Relaxed structures: Sc5Ru4Ga

In Sc5Ru4Ga, one Ga atom in 4 was replaced by Zn or Cd. All runs used one cell of 40 atoms, in which the atoms and the lattice relaxed.

Sc5Ru4Ga (P4/mmm), relaxed in PBEsol:
{"group": "P4/mmm", "cell": {"a": 3.207, "c": 15.918}, "sites": [["Ga", "1d", 0.5, 0.5, 0.5], ["Ru", "2h", 0.5, 0.5, 0.0995], ["Ru", "2h", 0.5, 0.5, 0.2993], ["Sc", "1a", 0, 0, 0], ["Sc", "2g", 0, 0, 0.1953], ["Sc", "2g", 0, 0, 0.3885]]}

Zn substituting for Ga in Sc5Ru4Ga (P4/mmm), 1 in 4, relaxed in r2SCAN:
{"group": "I4/mmm", "cell": {"a": 6.463, "c": 32.198}, "sites": [["Ga", "2a", 0, 0, 0], ["Ga", "4c", 0, 0.5, 0], ["Ru", "4e", 0, 0, 0.1004], ["Ru", "4e", 0, 0, 0.2003], ["Ru", "4e", 0, 0, 0.2995], ["Ru", "4e", 0, 0, 0.3991], ["Ru", "8g", 0, 0.5, 0.1007], ["Ru", "8g", 0, 0.5, 0.2004], ["Sc", "8f", 0.25, 0.25, 0.25], ["Sc", "16m", 0.2491, 0.2491, 0.4438], ["Sc", "16m", 0.2499, 0.2499, 0.1526], ["Zn", "2b", 0, 0, 0.5]]}

Zn substituting for Ga in Sc5Ru4Ga (P4/mmm), 1 in 4, relaxed in PBEsol:
{"group": "I4/mmm", "cell": {"a": 6.407, "c": 31.92}, "sites": [["Ga", "2a", 0, 0, 0], ["Ga", "4c", 0, 0.5, 0], ["Ru", "4e", 0, 0, 0.1004], ["Ru", "4e", 0, 0, 0.2003], ["Ru", "4e", 0, 0, 0.2995], ["Ru", "4e", 0, 0, 0.399], ["Ru", "8g", 0, 0.5, 0.1007], ["Ru", "8g", 0, 0.5, 0.2003], ["Sc", "8f", 0.25, 0.25, 0.25], ["Sc", "16m", 0.2491, 0.2491, 0.4439], ["Sc", "16m", 0.2499, 0.2499, 0.1526], ["Zn", "2b", 0, 0, 0.5]]}

Cd substituting for Ga in Sc5Ru4Ga (P4/mmm), 1 in 4, relaxed in r2SCAN:
{"group": "I4/mmm", "cell": {"a": 6.467, "c": 32.453}, "sites": [["Cd", "2b", 0, 0, 0.5], ["Ga", "2a", 0, 0, 0], ["Ga", "4c", 0, 0.5, 0], ["Ru", "4e", 0, 0, 0.102], ["Ru", "4e", 0, 0, 0.2007], ["Ru", "4e", 0, 0, 0.2991], ["Ru", "4e", 0, 0, 0.3983], ["Ru", "8g", 0, 0.5, 0.1019], ["Ru", "8g", 0, 0.5, 0.2008], ["Sc", "8f", 0.25, 0.25, 0.25], ["Sc", "16m", 0.2482, 0.2482, 0.0578], ["Sc", "16m", 0.2497, 0.2497, 0.3466]]}

Cd substituting for Ga in Sc5Ru4Ga (P4/mmm), 1 in 4, relaxed in PBEsol:
{"group": "I4/mmm", "cell": {"a": 6.41, "c": 32.181}, "sites": [["Cd", "2b", 0, 0, 0.5], ["Ga", "2a", 0, 0, 0], ["Ga", "4c", 0, 0.5, 0], ["Ru", "4e", 0, 0, 0.1021], ["Ru", "4e", 0, 0, 0.2007], ["Ru", "4e", 0, 0, 0.2991], ["Ru", "4e", 0, 0, 0.3982], ["Ru", "8g", 0, 0.5, 0.1019], ["Ru", "8g", 0, 0.5, 0.2008], ["Sc", "8f", 0.25, 0.25, 0.25], ["Sc", "16m", 0.2481, 0.2481, 0.0577], ["Sc", "16m", 0.2497, 0.2497, 0.3466]]}
